Relaxed structures: WNi3Zn2

In WNi3Zn2, every Zn atom was replaced by Cu or Ga. Each began in the structure of WNi3Zn2, and the atoms and the lattice relaxed within its symmetry.

WNi3Zn2 (P4/mmm), relaxed in AM05 (VASP):
{"group": "P4/mmm", "cell": {"a": 2.653, "c": 10.196}, "sites": [["Ni", "1d", 0.5, 0.5, 0.5], ["Ni", "2h", 0.5, 0.5, 0.1772], ["W", "1a", 0, 0, 0], ["Zn", "2g", 0, 0, 0.3403]]}

WNi3Zn2 (P4/mmm), relaxed in r2SCAN-L (VASP):
{"group": "P4/mmm", "cell": {"a": 2.68, "c": 10.297}, "sites": [["Ni", "1d", 0.5, 0.5, 0.5], ["Ni", "2h", 0.5, 0.5, 0.1775], ["W", "1a", 0, 0, 0], ["Zn", "2g", 0, 0, 0.3404]]}

WNi3Cu2 (P4/mmm), relaxed in PBEsol (our DFT code) (doubtful: two programs disagree under PBEsol):
{"group": "P4/mmm", "cell": {"a": 2.63, "c": 10.026}, "sites": [["Cu", "2g", 0, 0, 0.3432], ["Ni", "1d", 0.5, 0.5, 0.5], ["Ni", "2h", 0.5, 0.5, 0.1799], ["W", "1a", 0, 0, 0]]}

WNi3Cu2 (P4/mmm), relaxed in AM05 (VASP):
{"group": "P4/mmm", "cell": {"a": 2.634, "c": 9.972}, "sites": [["Cu", "2g", 0, 0, 0.3432], ["Ni", "1d", 0.5, 0.5, 0.5], ["Ni", "2h", 0.5, 0.5, 0.18], ["W", "1a", 0, 0, 0]]}

WNi3Ga2 (P4/mmm), relaxed in AM05 (VASP):
{"group": "P4/mmm", "cell": {"a": 2.719, "c": 9.845}, "sites": [["Ga", "2g", 0, 0, 0.3397], ["Ni", "1d", 0.5, 0.5, 0.5], ["Ni", "2h", 0.5, 0.5, 0.1802], ["W", "1a", 0, 0, 0]]}

WNi3Ga2 (P4/mmm), relaxed in r2SCAN-L (VASP):
{"group": "P4/mmm", "cell": {"a": 2.741, "c": 9.944}, "sites": [["Ga", "2g", 0, 0, 0.3398], ["Ni", "1d", 0.5, 0.5, 0.5], ["Ni", "2h", 0.5, 0.5, 0.1809], ["W", "1a", 0, 0, 0]]}

WNi3Cu2 (P4/mmm), held on the lattice of WNi3Zn2, relaxed in r2SCAN (our DFT code):
{"group": "P4/mmm", "cell": {"a": 2.664, "c": 10.201}, "sites": [["Cu", "2g", 0, 0, 0.3429], ["Ni", "1d", 0.5, 0.5, 0.5], ["Ni", "2h", 0.5, 0.5, 0.1785], ["W", "1a", 0, 0, 0]]}

WNi3Cu2 (P4/mmm), held on the lattice of WNi3Zn2, relaxed in PBEsol (our DFT code):
{"group": "P4/mmm", "cell": {"a": 2.653, "c": 10.203}, "sites": [["Cu", "2g", 0, 0, 0.3426], ["Ni", "1d", 0.5, 0.5, 0.5], ["Ni", "2h", 0.5, 0.5, 0.178], ["W", "1a", 0, 0, 0]]}

WNi3Cu2 (P4/mmm), held on the lattice of WNi3Zn2, relaxed in AM05 (VASP):
{"group": "P4/mmm", "cell": {"a": 2.653, "c": 10.196}, "sites": [["Cu", "2g", 0, 0, 0.3425], ["Ni", "1d", 0.5, 0.5, 0.5], ["Ni", "2h", 0.5, 0.5, 0.1778], ["W", "1a", 0, 0, 0]]}
